Orthorhombic Hf6Te3Se from first principles

This crystal was built from Hf3Te2 (I4/mmm) by replacing 25% of the Te by Se in an ordered pattern.

We optimised the atoms and lattice with plane-wave r2SCAN+D3(BJ) in our DFT code, keeping the symmetry. For comparison we relaxed it with the hybrid HSE06+D3(BJ) (our DFT code) and rVV10 (our DFT code).

Computing times, on virtual CPUs of a shared AMD EPYC server
Method | k-points | One run
r2SCAN+D3(BJ) (our DFT code) | 6×6×6 | 3.7 min on 1 CPU
rVV10 (our DFT code) | 6×6×6 | 2.6 min on 1 CPU
r2SCAN+rVV10 (VASP) | 6×6×6 | not given
SCAN+rVV10 (VASP) | 6×6×6 | not given
HSE12s (our DFT code) | 6×6×6 | 1.9 min on 16 CPUs
HSE06+D3(BJ) (our DFT code) | 6×6×6 | 97 s on 12 CPUs
One run is the wall time to compute the 10-atom cell from scratch, at fixed geometry with those k-points, plus any analysis of its bands, orbitals and charges, which differs between methods.

HSE06+D3(BJ) (our DFT code): In tests on layered crystals, this functional made a layer's own lattice about 1% too small, and put the layers about 3% too close. HSE06+D3(BJ) tends to make a metal's bands too wide and its moments too large, so a GGA is often nearer to measurement. The density of states is a broadened average over interpolated bands, and can be 20% or more from the value at the Fermi level itself.

The crystal is orthorhombic (Amm2). Its primitive cell in extended XYZ format, in Å:
10
Lattice="-3.64 3.64 0 -3.6396 -3.6396 0 1.8198 1.8198 9.0399" pbc="T T T"
Se 0 0 2.775
Te -3.64 0 3.096
Te -1.82 1.82 6.017
Te -1.82 -1.82 6.008
Hf -1.82 -1.82 9.035
Hf -3.64 0 0.027
Hf 0 0 7.34
Hf -3.64 0 7.355
Hf -1.82 1.82 1.772
Hf -1.82 -1.82 1.775

Formation energy (eV/atom): r2SCAN+D3(BJ) gives −0.801, HSE06+D3(BJ) gives −0.858, rVV10 gives −0.612
Volume per atom (Å³): r2SCAN+D3(BJ) gives 23.95, HSE06+D3(BJ) gives 22.16, rVV10 gives 24.91
Bulk modulus (GPa): rVV10 gives 52
Density of states within 0.4 eV of E_F (states/eV per atom): r2SCAN+D3(BJ) gives 0.44, HSE06+D3(BJ) gives 0.33, rVV10 gives 0.57

It has no band gap in r2SCAN+D3(BJ), and the states at the Fermi level are mainly Hf d. It has none in HSE12s or HSE06+D3(BJ) either.

At 0 K, r2SCAN+D3(BJ) finds no imaginary vibration at the zone centre. Its r2SCAN+D3(BJ) energy of mixing from Hf3Te2 and Hf3Se2 in the I4/mmm structure is +9 meV/atom.